Relaxed structures: PbCd2Zn3Se6

One point defect at a time was put into PbCd2Zn3Se6: Cd vacancy (site 1 of 2); Cd vacancy (site 2 of 2). The perfect cell has 36 atoms. Its lattice was held, and the atoms relaxed.

A neutral Cd vacancy (site 1 of 2) in PbCd2Zn3Se6 (Cm), 36-atom cell, spin-polarized, relaxed in PBE:
35
Lattice="7.6731 -6.3249 -0.4798 7.6731 6.3249 -0.4798 -3.2067 0 10.2143" pbc="T T T"
Cd 11.561 2.05 -0.255
Cd 3.888 0.058 0.225
Zn 8.072 -4.122 0.904
Zn 8.072 -0.094 0.904
Zn 7.945 4.217 0.934
Se 9.411 -2.108 1.305
Se 9.312 2.087 1.287
Se 1.638 0.021 1.766
Se 5.842 -4.201 2.089
Se 5.842 -0.016 2.089
Se 5.762 4.217 2.055
Zn 13.397 -0.037 2.916
Zn 5.724 2.145 3.396
Zn 5.658 -2.108 3.462
Zn 9.986 -2.108 3.645
Zn 9.997 2.044 3.646
Zn 2.324 0.065 4.126
Se 11.223 -0.023 4.401
Se 3.466 -2.108 4.799
Se 7.744 2.018 4.88
Se 3.55 2.131 4.881
Se 7.658 -2.108 4.972
Se 0.071 0.091 5.36
Pb 6.55 4.217 6.364
Pb 6.933 -4.226 6.757
Pb 6.933 0.01 6.757
Cd 10.985 -0.024 7.179
Cd 3.27 -2.108 7.528
Cd 3.312 2.133 7.659
Se 4.588 -4.187 8.55
Se 4.588 -0.03 8.55
Se 4.641 4.217 8.65
Se 8.807 -0.242 8.692
Se 0.921 -2.108 8.838
Se 1.134 2.35 9.172

A neutral Cd vacancy (site 2 of 2) in PbCd2Zn3Se6 (Cm), 36-atom cell, relaxed in PBE:
35
Lattice="7.6731 -6.3249 -0.4798 7.6731 6.3249 -0.4798 -3.2067 0 10.2143" pbc="T T T"
Cd 11.54 2.282 -0.133
Cd 11.7 -2.323 0.053
Cd 3.783 0.077 0.288
Zn 8.006 -0.04 0.708
Zn 8.064 4.145 0.72
Zn 7.911 -4.242 0.852
Se 9.31 -2.16 1.255
Se 9.312 2.039 1.301
Se 1.59 0.001 1.832
Se 5.85 0.011 2.036
Se 5.835 -4.089 2.198
Se 6.006 4.194 2.211
Zn 13.34 0.064 2.966
Zn 5.69 -1.986 3.542
Zn 5.757 2.02 3.522
Zn 10.051 -2.091 3.653
Zn 10.021 1.983 3.686
Zn 2.27 0.026 4.217
Se 11.291 -0.048 4.339
Se 3.474 -2.133 4.868
Se 7.785 -2.057 4.911
Se 3.566 2.098 4.854
Se 7.784 2.078 4.96
Se 0.021 0.119 5.44
Pb 6.516 -4.128 6.419
Pb 6.274 4.263 6.417
Pb 7.389 0.035 6.835
Cd 3.118 -2.223 7.665
Cd 3.447 2.068 7.704
Se 4.614 -0.179 8.462
Se 9.6 0.416 8.621
Se 4.359 4.328 8.588
Se 3.964 -4.635 8.676
Se 0.724 -1.996 8.84
Se 0.927 2.187 8.857
